TiRuRh2 (P4/mmm)

This crystal was derived from TiRuNi2 (P4/mmm) by replacing Ni by Rh.

How was it computed?
Structure relaxed by r2SCAN in our DFT code. Relaxed separately: the hybrid HSE06 (our DFT code).

Computing times, on virtual CPUs of a shared AMD EPYC server
Method | k-points | One run
r2SCAN (our DFT code) | 11×11×11 | 37 s on 1 CPU
LAK (VASP) | 11×11×11 | not given
OFR2 (VASP) | 11×11×11 | not given
HSE06 (our DFT code) | 9×9×9 | 33 s on 4 CPUs
One run is the wall time to compute the 4-atom cell from scratch, at fixed geometry with those k-points, plus any analysis of its bands, orbitals and charges, which differs between methods.

The plasma energy is the unscreened one, from the bands' slopes on the Fermi surface, which was sampled on a fine grid of its own, and not on the k-mesh. It is not the plasmon's energy, which is shifted by transitions between bands. Among metals that have been measured, Drude fits to optical data mostly come within 10% of such values for simple and noble metals. They are up to about 40% lower for transition metals and their compounds, and lower still for strongly correlated ones. The mean over directions is a root mean square. The resistivity is only the part that phonons cause in a perfect, ordered crystal, by the Boltzmann equation with harmonic phonons and no thermal expansion. In tests, half of 74 compounds measured 1.1 to 2 times r2SCAN's value, or 1.2 to 2.1 times PBEsol's, in part from their defects. A quarter measured more, carbides often several times as much, and a few about a third less than was computed. The mean over directions is the inverse of the mean conductivity, and is near a polycrystal's value. HSE06 tends to make a metal's bands too wide and its moments too large, so a GGA is often nearer to measurement.

Where are the atoms?
The crystal is tetragonal (P4/mmm). Its primitive cell in JSON:
{"lattice_angstrom": [[3.8271, 0.0, 0.0], [0.0, 3.8271, 0.0], [0.0, 0.0, 3.8111]], "species": ["Ti", "Rh", "Rh", "Ru"], "fractional": [[0.0, 0.0, 0.0], [0.0, 0.5, 0.5], [0.5, 0.0, 0.5], [0.5, 0.5, 0.0]]}

What is known of its stability?
At 0 K, r2SCAN finds no imaginary vibration in a supercell of 256 atoms.

What does the calculation predict?
Property | r2SCAN | HSE06
Formation energy (eV/atom) | −0.514 | −0.597
Volume per atom (Å³) | 13.96 | 13.75
Resistivity from phonons at 300 K (mean over directions), in μΩ cm | 17.7 | n/a
Drude plasma energy (mean over directions), in eV | 6.60 | n/a

It has no band gap in r2SCAN, and the states at the Fermi level are mainly Rh d and Ru d. It has none in HSE06 either.